Relaxed structures: La2Au4Al3Si

One point defect at a time was put into La2Au4Al3Si: Au vacancy (site 1 of 3); Si-on-Au antisite (site 1 of 3). The perfect cell has 30 atoms. Its lattice was held, and the atoms relaxed.

La2Au4Al3Si (P-4m2), relaxed in r2SCAN:
{"group": "P-4m2", "cell": {"a": 4.436, "c": 10.396}, "sites": [["Al", "1c", 0.5, 0.5, 0.5], ["Al", "2g", 0, 0.5, 0.1294], ["Au", "1a", 0, 0, 0], ["Au", "1b", 0.5, 0.5, 0], ["Au", "2g", 0, 0.5, 0.3762], ["La", "2g", 0, 0.5, 0.746], ["Si", "1d", 0, 0, 0.5]]}

La2Au4Al3Si (P-4m2), relaxed in PBEsol:
{"group": "P-4m2", "cell": {"a": 4.407, "c": 10.298}, "sites": [["Al", "1c", 0.5, 0.5, 0.5], ["Al", "2g", 0, 0.5, 0.1305], ["Au", "1a", 0, 0, 0], ["Au", "1b", 0.5, 0.5, 0], ["Au", "2g", 0, 0.5, 0.3766], ["La", "2g", 0, 0.5, 0.7455], ["Si", "1d", 0, 0, 0.5]]}

A neutral Au vacancy (site 1 of 3) in La2Au4Al3Si (P-4m2), 30-atom cell, relaxed in r2SCAN:
{"group": "C222", "cell": {"a": 6.274, "b": 18.822, "c": 10.396}, "sites": [["Al", "2c", 0, 0.5, 0.5], ["Al", "4h", 0, 0.1629, 0.5], ["Al", "4k", 0.25, 0.25, 0.136], ["Al", "8l", 0.2449, 0.4152, 0.8811], ["Au", "2b", 0, 0.5, 0], ["Au", "4g", 0, 0.1652, 0], ["Au", "4g", 0, 0.3264, 0], ["Au", "4k", 0.25, 0.25, 0.3825], ["Au", "8l", 0.2472, 0.0811, 0.6315], ["La", "4k", 0.25, 0.25, 0.7416], ["La", "8l", 0.2457, 0.416, 0.2494], ["Si", "2d", 0, 0, 0.5], ["Si", "4h", 0, 0.337, 0.5]]}

A neutral Au vacancy (site 1 of 3) in La2Au4Al3Si (P-4m2), 30-atom cell, relaxed in PBEsol:
{"group": "C222", "cell": {"a": 6.232, "b": 18.696, "c": 10.298}, "sites": [["Al", "2c", 0, 0.5, 0.5], ["Al", "4h", 0, 0.163, 0.5], ["Al", "4k", 0.25, 0.25, 0.1368], ["Al", "8l", 0.2491, 0.0836, 0.8808], ["Au", "2b", 0, 0.5, 0], ["Au", "4g", 0, 0.1669, 0], ["Au", "4g", 0, 0.328, 0], ["Au", "4k", 0.25, 0.25, 0.3827], ["Au", "8l", 0.2471, 0.0811, 0.6315], ["La", "4k", 0.25, 0.25, 0.742], ["La", "8l", 0.2438, 0.4157, 0.2508], ["Si", "2d", 0, 0, 0.5], ["Si", "4h", 0, 0.3369, 0.5]]}

A neutral Si-on-Au antisite (site 1 of 3) in La2Au4Al3Si (P-4m2), 30-atom cell, relaxed in r2SCAN:
{"group": "C222", "cell": {"a": 6.274, "b": 18.822, "c": 10.396}, "sites": [["Al", "2c", 0, 0.5, 0.5], ["Al", "4h", 0, 0.1661, 0.5], ["Al", "4k", 0.25, 0.25, 0.1303], ["Al", "8l", 0.2451, 0.4155, 0.8692], ["Au", "2b", 0, 0.5, 0], ["Au", "4g", 0, 0.1652, 0], ["Au", "4g", 0, 0.3326, 0], ["Au", "4k", 0.25, 0.25, 0.3771], ["Au", "8l", 0.2495, 0.083, 0.624], ["La", "4k", 0.25, 0.25, 0.7452], ["La", "8l", 0.2483, 0.0824, 0.252], ["Si", "2a", 0, 0, 0], ["Si", "2d", 0, 0, 0.5], ["Si", "4h", 0, 0.3339, 0.5]]}

A neutral Si-on-Au antisite (site 1 of 3) in La2Au4Al3Si (P-4m2), 30-atom cell, relaxed in PBEsol:
{"group": "C222", "cell": {"a": 6.232, "b": 18.696, "c": 10.298}, "sites": [["Al", "2c", 0, 0.5, 0.5], ["Al", "4h", 0, 0.1663, 0.5], ["Al", "4k", 0.25, 0.25, 0.1311], ["Al", "8l", 0.2444, 0.4154, 0.8681], ["Au", "2b", 0, 0.5, 0], ["Au", "4g", 0, 0.165, 0], ["Au", "4g", 0, 0.3324, 0], ["Au", "4k", 0.25, 0.25, 0.3772], ["Au", "8l", 0.2497, 0.0831, 0.6235], ["La", "4k", 0.25, 0.25, 0.7448], ["La", "8l", 0.2478, 0.0823, 0.2525], ["Si", "2a", 0, 0, 0], ["Si", "2d", 0, 0, 0.5], ["Si", "4h", 0, 0.3338, 0.5]]}
